Relaxed structures: LuPtSn

Films of LuPtSn with (10-10) faces were cut to different thicknesses. Each has the bulk's composition, and bare surfaces. The in-plane lattice was held at the bulk's, and all atoms relaxed.

LuPtSn (P-62m), relaxed in r2SCAN:
{"group": "P-62m", "cell": {"a": 7.402, "c": 3.944}, "sites": [["Lu", "3f", 0, 0.4034, 0], ["Pt", "1a", 0, 0, 0], ["Pt", "2d", "1/3", "2/3", 0.5], ["Sn", "3g", 0, 0.7386, 0.5]]}

LuPtSn (P-62m), relaxed in PBEsol:
{"group": "P-62m", "cell": {"a": 7.368, "c": 3.9}, "sites": [["Lu", "3f", 0, 0.4038, 0], ["Pt", "1a", 0, 0, 0], ["Pt", "2d", "1/3", "2/3", 0.5], ["Sn", "3g", 0, 0.7383, 0.5]]}

The (10-10) surface of LuPtSn (P-62m), 6.4 Å film, relaxed in r2SCAN:
9
Lattice="3.9442 0 0 0 7.4011 0 0 0 18.1525" pbc="T T F"
Lu 0 2.095 6.657
Sn 1.972 4.677 7.069
Pt 1.972 0.034 7.191
Sn 1.972 1.934 9.076
Pt 0 3.765 9.076
Lu 0 6.592 9.076
Pt 1.972 0.034 10.961
Sn 1.972 4.677 11.084
Lu 0 2.095 11.495

The (10-10) surface of LuPtSn (P-62m), 6.4 Å film, relaxed in PBEsol:
9
Lattice="3.8998 0 0 0 7.3682 0 0 0 18.1525" pbc="T T F"
Lu 0 2.073 6.66
Sn 1.95 4.652 7.082
Pt 1.95 0.028 7.189
Sn 1.95 1.928 9.076
Pt 0 3.769 9.076
Lu 0 6.587 9.076
Pt 1.95 0.028 10.964
Sn 1.95 4.652 11.071
Lu 0 2.073 11.492

The (10-10) surface of LuPtSn (P-62m), 12.8 Å film, relaxed in r2SCAN:
18
Lattice="3.9442 0 0 0 7.4011 0 0 0 24.5335" pbc="T T F"
Lu 0 2.058 6.687
Sn 1.972 4.657 7.073
Pt 1.972 0.022 7.168
Pt 0 3.74 9.038
Lu 0 6.65 9.049
Sn 1.972 1.843 9.15
Sn 1.972 4.683 10.725
Pt 1.972 0.015 11.182
Lu 0 2.236 11.683
Lu 0 5.936 12.851
Pt 1.972 3.716 13.352
Sn 1.972 0.983 13.808
Sn 1.972 5.543 15.384
Pt 0 0.039 15.496
Lu 0 2.95 15.485
Pt 1.972 3.722 17.366
Sn 1.972 0.957 17.461
Lu 0 5.759 17.847

The (10-10) surface of LuPtSn (P-62m), 12.8 Å film, relaxed in PBEsol:
18
Lattice="3.8998 0 0 0 7.3682 0 0 0 24.5335" pbc="T T F"
Lu 0 2.024 6.682
Sn 1.95 4.636 7.085
Pt 1.95 0.012 7.171
Pt 0 3.729 9.045
Lu 0 6.635 9.054
Sn 1.95 1.829 9.153
Sn 1.95 4.672 10.729
Pt 1.95 0.023 11.194
Lu 0 2.229 11.682
Lu 0 5.913 12.852
Pt 1.95 3.707 13.339
Sn 1.95 0.988 13.804
Sn 1.95 5.513 15.381
Pt 0 0.045 15.489
Lu 0 2.951 15.48
Sn 1.95 0.952 17.448
Pt 1.95 3.696 17.362
Lu 0 5.709 17.852

The (10-10) surface of LuPtSn (P-62m), 19.1 Å film, relaxed in r2SCAN:
27
Lattice="3.9442 0 0 0 7.4011 0 0 0 30.9145" pbc="T T F"
Lu 0 2.051 6.663
Sn 1.972 4.65 7.047
Pt 1.972 0.014 7.151
Pt 0 3.733 9.023
Lu 0 6.644 9.032
Sn 1.972 1.838 9.134
Sn 1.972 4.682 10.714
Pt 1.972 0.009 11.173
Lu 0 2.238 11.668
Lu 0 5.915 12.868
Pt 1.972 3.712 13.32
Sn 1.972 0.976 13.786
Pt 0 0.012 15.457
Lu 0 3.002 15.457
Sn 1.972 5.476 15.457
Sn 1.972 0.976 17.128
Pt 1.972 3.712 17.594
Lu 0 5.915 18.046
Lu 0 2.238 19.247
Pt 1.972 0.009 19.742
Sn 1.972 4.682 20.201
Sn 1.972 1.838 21.78
Pt 0 3.733 21.892
Lu 0 6.644 21.882
Pt 1.972 0.014 23.764
Sn 1.972 4.65 23.868
Lu 0 2.051 24.251

The (10-10) surface of LuPtSn (P-62m), 19.1 Å film, relaxed in PBEsol:
27
Lattice="3.8998 0 0 0 7.3682 0 0 0 30.9145" pbc="T T F"
Lu 0 2.016 6.674
Sn 1.95 4.626 7.076
Pt 1.95 0.002 7.17
Pt 0 3.719 9.045
Lu 0 6.624 9.052
Sn 1.95 1.822 9.154
Sn 1.95 4.667 10.733
Pt 1.95 0.013 11.198
Lu 0 2.228 11.683
Lu 0 5.894 12.879
Pt 1.95 3.701 13.329
Sn 1.95 0.979 13.793
Pt 0 0.017 15.457
Lu 0 2.997 15.457
Sn 1.95 5.455 15.457
Sn 1.95 0.979 17.122
Pt 1.95 3.701 17.585
Lu 0 5.894 18.035
Lu 0 2.228 19.232
Pt 1.95 0.013 19.717
Sn 1.95 4.667 20.181
Sn 1.95 1.822 21.761
Pt 0 3.719 21.87
Lu 0 6.624 21.863
Pt 1.95 0.002 23.745
Sn 1.95 4.626 23.838
Lu 0 2.016 24.24
